Relaxed structures: CoZnO2

In CoZnO2, the spins of the Co atoms were started parallel, alternating in sign from one plane of Co to the next, or absent. Indices refer to the conventional cell of the ordered crystal (P3m1). On the hexagonal axes of the simpler crystal in which Co and Zn aren't told apart, (0001) is of the type {0001}, (10-10) is of the type {10-10} and (10-11) is of the type {10-11}. The atoms, the lattice and the sizes of the moments relaxed in each state.

CoZnO2 (P3m1), spins alternating (0001) planes, relaxed in PBEsol (VASP):
{"group": "P3m1", "cell": {"a": 3.188, "c": 5.244}, "sites": [["Co", "1a", 0, 0, 0.5024], ["O", "1a", 0, 0, 0.8747], ["O", "1b", "1/3", "2/3", 0.3803], ["Zn", "1b", "1/3", "2/3", 0.0032]]}

CoZnO2 (started in P3m1), spins alternating (10-10) planes, relaxed in PBEsol (VASP):
{"group": "Cm", "cell": {"a": 5.477, "b": 3.188, "c": 5.255, "beta": 90.08}, "sites": [["Co", "2a", 0.4966, 0.5, 0.4988], ["O", "2a", 0.0023, 0, 0.1254], ["O", "2a", 0.1674, 0.5, 0.6183], ["Zn", "2a", 0.1671, 0.5, 0.9969]]}

CoZnO2 (P3m1), no spin, relaxed in PBEsol (VASP):
{"group": "P3m1", "cell": {"a": 2.992, "c": 5.563}, "sites": [["Co", "1a", 0, 0, 0.5122], ["O", "1a", 0, 0, 0.8615], ["O", "1c", "2/3", "1/3", 0.3716], ["Zn", "1c", "2/3", "1/3", 0.0153]]}
